Relaxed structures: CrMn2O6

In a sheet of CrMn2O6, a fraction x of the Mn atoms was replaced by Ru. Every composition used one cell of 9 atoms with 2 of these sites, and the atoms and the in-plane lattice relaxed.

A sheet of CrRu2O6, spin-polarized, unstable to distortion according to a learned potential, relaxed in PBE (GPAW) (doubtful):
9
Lattice="-5.1166 0 0 2.5583 -4.4311 0 0 0 14.9455" pbc="T T F"
O 1.742 -3.017 6.466
O -0.816 -1.414 6.466
O -3.484 0 6.466
Ru 0 -2.954 7.473
Ru -2.558 -1.477 7.473
Cr 0 0 7.473
O -1.742 -3.017 8.479
O 0.816 -1.414 8.479
O -1.633 0 8.479
